Relaxed structures: K2NaIrH6

In K2NaIrH6, one Ir atom in 4 was replaced by Ti, Cd or Pt. All runs used one cell of 40 atoms, in which the atoms and the lattice relaxed.

K2NaIrH6 (Fm-3m), relaxed in r2SCAN:
{"group": "Fm-3m", "cell": {"a": 8.02}, "sites": [["H", "24e", 0, 0, 0.2903], ["Ir", "4b", 0, 0, 0.5], ["K", "8c", 0.25, 0.25, 0.25], ["Na", "4a", 0, 0, 0]]}

Ti substituting for Ir in K2NaIrH6 (Fm-3m), 1 in 4, spin-polarized, relaxed in r2SCAN:
{"group": "Pm-3m", "cell": {"a": 8.103}, "sites": [["H", "6e", 0, 0, 0.2919], ["H", "6f", 0.2696, 0.5, 0.5], ["H", "12h", 0, 0.2076, 0.5], ["Ir", "3d", 0, 0, 0.5], ["K", "8g", 0.2468, 0.2468, 0.2468], ["Na", "1a", 0, 0, 0], ["Na", "3c", 0, 0.5, 0.5], ["Ti", "1b", 0.5, 0.5, 0.5]]}

Ti substituting for Ir in K2NaIrH6 (Fm-3m), 1 in 4, spin-polarized, relaxed in PBEsol:
{"group": "Pm-3m", "cell": {"a": 8.07}, "sites": [["H", "6e", 0, 0, 0.2911], ["H", "6f", 0.2693, 0.5, 0.5], ["H", "12h", 0, 0.2085, 0.5], ["Ir", "3d", 0, 0, 0.5], ["K", "8g", 0.2469, 0.2469, 0.2469], ["Na", "1a", 0, 0, 0], ["Na", "3c", 0, 0.5, 0.5], ["Ti", "1b", 0.5, 0.5, 0.5]]}

Cd substituting for Ir in K2NaIrH6 (Fm-3m), 1 in 4, spin-polarized, relaxed in r2SCAN:
{"group": "Pm-3m", "cell": {"a": 8.119}, "sites": [["Cd", "1b", 0.5, 0.5, 0.5], ["H", "6e", 0, 0, 0.2922], ["H", "6f", 0.2642, 0.5, 0.5], ["H", "12h", 0, 0.2072, 0.5], ["Ir", "3d", 0, 0, 0.5], ["K", "8g", 0.2475, 0.2475, 0.2475], ["Na", "1a", 0, 0, 0], ["Na", "3c", 0, 0.5, 0.5]]}

Cd substituting for Ir in K2NaIrH6 (Fm-3m), 1 in 4, spin-polarized, relaxed in PBEsol:
{"group": "Pm-3m", "cell": {"a": 8.082}, "sites": [["Cd", "1b", 0.5, 0.5, 0.5], ["H", "6e", 0, 0, 0.2914], ["H", "6f", 0.2648, 0.5, 0.5], ["H", "12h", 0, 0.2082, 0.5], ["Ir", "3d", 0, 0, 0.5], ["K", "8g", 0.2477, 0.2477, 0.2477], ["Na", "1a", 0, 0, 0], ["Na", "3c", 0, 0.5, 0.5]]}

Pt substituting for Ir in K2NaIrH6 (Fm-3m), 1 in 4, relaxed in r2SCAN:
{"group": "Pm-3m", "cell": {"a": 8.066}, "sites": [["H", "6e", 0, 0, 0.2909], ["H", "6f", 0.2933, 0.5, 0.5], ["H", "12h", 0, 0.2093, 0.5], ["Ir", "3d", 0, 0, 0.5], ["K", "8g", 0.2465, 0.2465, 0.2465], ["Na", "1a", 0, 0, 0], ["Na", "3c", 0, 0.5, 0.5], ["Pt", "1b", 0.5, 0.5, 0.5]]}

Pt substituting for Ir in K2NaIrH6 (Fm-3m), 1 in 4, relaxed in PBEsol:
{"group": "Pm-3m", "cell": {"a": 8.038}, "sites": [["H", "6e", 0, 0, 0.2903], ["H", "6f", 0.2927, 0.5, 0.5], ["H", "12h", 0, 0.21, 0.5], ["Ir", "3d", 0, 0, 0.5], ["K", "8g", 0.2462, 0.2462, 0.2462], ["Na", "1a", 0, 0, 0], ["Na", "3c", 0, 0.5, 0.5], ["Pt", "1b", 0.5, 0.5, 0.5]]}
